Relaxed structures: Hf2ZrTiN2

In Hf2ZrTiN2, every Zr atom was replaced by Nb, Mo or Ta. Each began in the structure of Hf2ZrTiN2, and the atoms and the lattice relaxed within its symmetry.

Hf2ZrTiN2 (Amm2), relaxed in r2SCAN+D3(BJ) (our DFT code):
{"group": "Amm2", "cell": {"a": 3.199, "b": 7.505, "c": 7.307}, "sites": [["Hf", "4d", 0, 0.2067, 0.5011], ["N", "2a", 0, 0, 0.9833], ["N", "2b", 0.5, 0, 0.5114], ["Ti", "2b", 0.5, 0, 0.7999], ["Zr", "2b", 0.5, 0, 0.2033]]}

Hf2ZrTiN2 (Amm2), relaxed in OFR2 (VASP):
{"group": "Amm2", "cell": {"a": 3.194, "b": 7.491, "c": 7.312}, "sites": [["Hf", "4d", 0, 0.2065, 0.5011], ["N", "2a", 0, 0, 0.9837], ["N", "2b", 0.5, 0, 0.5112], ["Ti", "2b", 0.5, 0, 0.7995], ["Zr", "2b", 0.5, 0, 0.2034]]}

Hf2NbTiN2 (Amm2), relaxed in PBEsol (our DFT code):
{"group": "Amm2", "cell": {"a": 3.141, "b": 7.497, "c": 7.07}, "sites": [["Hf", "4d", 0, 0.2085, 0.5001], ["N", "2a", 0, 0, 0.99], ["N", "2b", 0.5, 0, 0.5074], ["Nb", "2b", 0.5, 0, 0.2027], ["Ti", "2b", 0.5, 0, 0.7996]]}

Hf2NbTiN2 (Amm2), relaxed in r2SCAN+D3(BJ) (our DFT code):
{"group": "Amm2", "cell": {"a": 3.152, "b": 7.502, "c": 7.094}, "sites": [["Hf", "4d", 0, 0.2091, 0.4999], ["N", "2a", 0, 0, 0.9886], ["N", "2b", 0.5, 0, 0.5084], ["Nb", "2b", 0.5, 0, 0.2034], ["Ti", "2b", 0.5, 0, 0.7998]]}

Hf2NbTiN2 (Amm2), relaxed in OFR2 (VASP):
{"group": "Amm2", "cell": {"a": 3.147, "b": 7.49, "c": 7.098}, "sites": [["Hf", "4d", 0, 0.2088, 0.4999], ["N", "2a", 0, 0, 0.9893], ["N", "2b", 0.5, 0, 0.5079], ["Nb", "2b", 0.5, 0, 0.2035], ["Ti", "2b", 0.5, 0, 0.7994]]}

Hf2MoTiN2 (Amm2), relaxed in r2SCAN+D3(BJ) (our DFT code):
{"group": "Amm2", "cell": {"a": 3.149, "b": 7.453, "c": 6.936}, "sites": [["Hf", "4d", 0, 0.2107, 0.499], ["Mo", "2b", 0.5, 0, 0.2047], ["N", "2a", 0, 0, 0.9925], ["N", "2b", 0.5, 0, 0.5063], ["Ti", "2b", 0.5, 0, 0.7984]]}

Hf2MoTiN2 (Amm2), relaxed in OFR2 (VASP):
{"group": "Amm2", "cell": {"a": 3.142, "b": 7.447, "c": 6.947}, "sites": [["Hf", "4d", 0, 0.2104, 0.499], ["Mo", "2b", 0.5, 0, 0.2047], ["N", "2a", 0, 0, 0.9931], ["N", "2b", 0.5, 0, 0.506], ["Ti", "2b", 0.5, 0, 0.7982]]}

Hf2TaTiN2 (Amm2), relaxed in PBEsol (our DFT code):
{"group": "Amm2", "cell": {"a": 3.132, "b": 7.518, "c": 7.05}, "sites": [["Hf", "4d", 0, 0.2085, 0.5], ["N", "2a", 0, 0, 0.9919], ["N", "2b", 0.5, 0, 0.5061], ["Ta", "2b", 0.5, 0, 0.2027], ["Ti", "2b", 0.5, 0, 0.7994]]}

Hf2TaTiN2 (Amm2), relaxed in r2SCAN+D3(BJ) (our DFT code):
{"group": "Amm2", "cell": {"a": 3.142, "b": 7.529, "c": 7.064}, "sites": [["Hf", "4d", 0, 0.2091, 0.4998], ["N", "2a", 0, 0, 0.9914], ["N", "2b", 0.5, 0, 0.5064], ["Ta", "2b", 0.5, 0, 0.203], ["Ti", "2b", 0.5, 0, 0.7996]]}

Hf2TaTiN2 (Amm2), relaxed in OFR2 (VASP):
{"group": "Amm2", "cell": {"a": 3.14, "b": 7.51, "c": 7.078}, "sites": [["Hf", "4d", 0, 0.2089, 0.4997], ["N", "2a", 0, 0, 0.9911], ["N", "2b", 0.5, 0, 0.5068], ["Ta", "2b", 0.5, 0, 0.2035], ["Ti", "2b", 0.5, 0, 0.7991]]}

Hf2TaTiN2 (Amm2), held on the lattice of Hf2ZrTiN2, relaxed in r2SCAN (our DFT code):
{"group": "Amm2", "cell": {"a": 3.21, "b": 7.535, "c": 7.338}, "sites": [["Hf", "4d", 0, 0.2074, 0.4991], ["N", "2a", 0, 0, 0.9929], ["N", "2b", 0.5, 0, 0.5052], ["Ta", "2b", 0.5, 0, 0.2027], ["Ti", "2b", 0.5, 0, 0.801]]}

Hf2TaTiN2 (Amm2), held on the lattice of Hf2ZrTiN2, relaxed in PBEsol (our DFT code):
{"group": "Amm2", "cell": {"a": 3.186, "b": 7.496, "c": 7.278}, "sites": [["Hf", "4d", 0, 0.2071, 0.4994], ["N", "2a", 0, 0, 0.9933], ["N", "2b", 0.5, 0, 0.5049], ["Ta", "2b", 0.5, 0, 0.2024], ["Ti", "2b", 0.5, 0, 0.8005]]}

Hf2TaTiN2 (Amm2), held on the lattice of Hf2ZrTiN2, relaxed in r2SCAN+D3(BJ) (our DFT code):
{"group": "Amm2", "cell": {"a": 3.199, "b": 7.506, "c": 7.307}, "sites": [["Hf", "4d", 0, 0.2074, 0.4992], ["N", "2a", 0, 0, 0.9927], ["N", "2b", 0.5, 0, 0.5053], ["Ta", "2b", 0.5, 0, 0.2029], ["Ti", "2b", 0.5, 0, 0.8006]]}

Hf2TaTiN2 (Amm2), held on the lattice of Hf2ZrTiN2, relaxed in OFR2 (VASP):
{"group": "Amm2", "cell": {"a": 3.193, "b": 7.492, "c": 7.313}, "sites": [["Hf", "4d", 0, 0.2074, 0.4992], ["N", "2a", 0, 0, 0.9924], ["N", "2b", 0.5, 0, 0.5057], ["Ta", "2b", 0.5, 0, 0.2033], ["Ti", "2b", 0.5, 0, 0.8002]]}
